Relaxed structures: HfTaNb2N4

In HfTaNb2N4, one N atom in 16 (next to 3 Hf and 3 Nb) was replaced by C, O or S. All runs used one cell of 32 atoms, in which the atoms and the lattice relaxed.

HfTaNb2N4 (P3m1), relaxed in PBEsol (VASP):
{"group": "P3m1", "cell": {"a": 2.987, "c": 11.009}, "sites": [["Hf", "1c", "2/3", "1/3", 0.3745], ["N", "1a", 0, 0, 0.2463], ["N", "1a", 0, 0, 0.5042], ["N", "1a", 0, 0, 0.7498], ["N", "1a", 0, 0, 0.9996], ["Nb", "1b", "1/3", "2/3", 0.1251], ["Nb", "1c", "2/3", "1/3", 0.8756], ["Ta", "1b", "1/3", "2/3", 0.6249]]}

C substituting for N (next to 3 Hf and 3 Nb) in HfTaNb2N4 (P3m1), 1 in 16, relaxed in PBEsol (VASP):
{"group": "P3m1", "cell": {"a": 5.988, "c": 10.996}, "sites": [["C", "1a", 0, 0, 0.7545], ["Hf", "1c", "2/3", "1/3", 0.6258], ["Hf", "3d", 0.1664, 0.3328, 0.6266], ["N", "1a", 0, 0, 0.0013], ["N", "1a", 0, 0, 0.2501], ["N", "1a", 0, 0, 0.4947], ["N", "3d", 0.0004, 0.5002, 0.7535], ["N", "3d", 0.002, 0.501, 0.0008], ["N", "3d", 0.5, 0, 0.2502], ["N", "3d", 0.5006, 0.0012, 0.4956], ["Nb", "1b", "1/3", "2/3", 0.8747], ["Nb", "1c", "2/3", "1/3", 0.1237], ["Nb", "3d", 0.1668, 0.3336, 0.1243], ["Nb", "3d", 0.3331, 0.1666, 0.8737], ["Ta", "1b", "1/3", "2/3", 0.3758], ["Ta", "3d", 0.3336, 0.1668, 0.3752]]}

O substituting for N (next to 3 Hf and 3 Nb) in HfTaNb2N4 (P3m1), 1 in 16, relaxed in PBEsol (VASP):
{"group": "P3m1", "cell": {"a": 5.965, "c": 11.061}, "sites": [["Hf", "1c", "2/3", "1/3", 0.6256], ["Hf", "3d", 0.1686, 0.3372, 0.6231], ["N", "1a", 0, 0, 0.2502], ["N", "1a", 0, 0, 0.4956], ["N", "1a", 0, 0, 0.9998], ["N", "3d", 0.5, 0, 0.2501], ["N", "3d", 0.5, 0.0001, 0.4948], ["N", "3d", 0.5001, 0.0003, 0.7546], ["N", "3d", 0.5003, 0.0006, 0.0011], ["Nb", "1b", "1/3", "2/3", 0.8752], ["Nb", "1c", "2/3", "1/3", 0.1251], ["Nb", "3d", 0.1665, 0.333, 0.1247], ["Nb", "3d", 0.3378, 0.1689, 0.8776], ["O", "1a", 0, 0, 0.753], ["Ta", "1b", "1/3", "2/3", 0.374], ["Ta", "3d", 0.333, 0.1665, 0.3745]]}

S substituting for N (next to 3 Hf and 3 Nb) in HfTaNb2N4 (P3m1), 1 in 16, relaxed in PBEsol (VASP):
{"group": "P3m1", "cell": {"a": 6.019, "c": 11.161}, "sites": [["Hf", "1c", "2/3", "1/3", 0.6272], ["Hf", "3d", 0.1737, 0.3473, 0.6163], ["N", "1a", 0, 0, 0.0059], ["N", "1a", 0, 0, 0.2501], ["N", "1a", 0, 0, 0.4908], ["N", "3d", 0.0046, 0.5023, 0.0043], ["N", "3d", 0.5002, 0.0004, 0.2501], ["N", "3d", 0.5004, 0.0009, 0.7545], ["N", "3d", 0.5025, 0.005, 0.4915], ["Nb", "1b", "1/3", "2/3", 0.8754], ["Nb", "1c", "2/3", "1/3", 0.1262], ["Nb", "3d", 0.1664, 0.3328, 0.1263], ["Nb", "3d", 0.3484, 0.1742, 0.8835], ["S", "1a", 0, 0, 0.7547], ["Ta", "1b", "1/3", "2/3", 0.3724], ["Ta", "3d", 0.333, 0.1665, 0.3726]]}
